Relaxed structures: La

Films of La with (0001) faces were cut to different thicknesses. Each has the bulk's composition, and bare surfaces. The in-plane lattice was held at the bulk's, and all atoms relaxed.

The (0001) surface of La (P63/mmc), 6.0 Å film, relaxed in r2SCAN (VASP):
2
Lattice="3.8231 0 0 -1.9116 3.3109 0 0 0 15.9754" pbc="T T F"
La 0 2.207 6.586
La 1.912 1.104 9.389

The (0001) surface of La (P63/mmc), 6.0 Å film, relaxed in PBEsol (VASP):
2
Lattice="3.666 0 0 -1.833 3.1749 0 0 0 15.9754" pbc="T T F"
La 0 2.117 6.612
La 1.833 1.058 9.363

The (0001) surface of La (P63/mmc), 6.0 Å film, relaxed in LDA (GPAW):
2
Lattice="3.5898 0 0 -1.7949 3.1089 0 0 0 15.9754" pbc="T T F"
La 0 2.073 6.627
La 1.795 1.036 9.348

The (0001) surface of La (P63/mmc), 8.9 Å film, relaxed in r2SCAN (VASP):
3
Lattice="3.8231 0 0 -1.9116 3.3109 0 0 0 18.9508" pbc="T T F"
La 0 2.207 6.492
La 1.912 1.104 9.475
La 0 2.207 12.459

The (0001) surface of La (P63/mmc), 8.9 Å film, relaxed in PBEsol (VASP):
3
Lattice="3.666 0 0 -1.833 3.1749 0 0 0 18.9508" pbc="T T F"
La 0 2.117 6.563
La 1.833 1.058 9.475
La 0 2.117 12.387

The (0001) surface of La (P63/mmc), 8.9 Å film, relaxed in LDA (GPAW):
3
Lattice="3.5898 0 0 -1.7949 3.1089 0 0 0 18.9508" pbc="T T F"
La 0 2.073 6.613
La 1.795 1.036 9.475
La 0 2.073 12.338

The (0001) surface of La (P63/mmc), 11.9 Å film, relaxed in r2SCAN (VASP):
4
Lattice="3.8231 0 0 -1.9116 3.3109 0 0 0 21.9262" pbc="T T F"
La 0 2.207 6.492
La 1.912 1.104 9.324
La 0 2.207 12.602
La 1.912 1.104 15.434

The (0001) surface of La (P63/mmc), 11.9 Å film, relaxed in PBEsol (VASP):
4
Lattice="3.666 0 0 -1.833 3.1749 0 0 0 21.9262" pbc="T T F"
La 0 2.117 6.571
La 1.833 1.058 9.393
La 0 2.117 12.534
La 1.833 1.058 15.355

The (0001) surface of La (P63/mmc), 14.9 Å film, relaxed in r2SCAN (VASP):
5
Lattice="3.8231 0 0 -1.9116 3.3109 0 0 0 24.9016" pbc="T T F"
La 0 2.207 6.442
La 1.912 1.104 9.356
La 0 2.207 12.451
La 1.912 1.104 15.546
La 0 2.207 18.46

The (0001) surface of La (P63/mmc), 14.9 Å film, relaxed in PBEsol (VASP):
5
Lattice="3.666 0 0 -1.833 3.1749 0 0 0 24.9016" pbc="T T F"
La 0 2.117 6.53
La 1.833 1.058 9.42
La 0 2.117 12.451
La 1.833 1.058 15.482
La 0 2.117 18.372
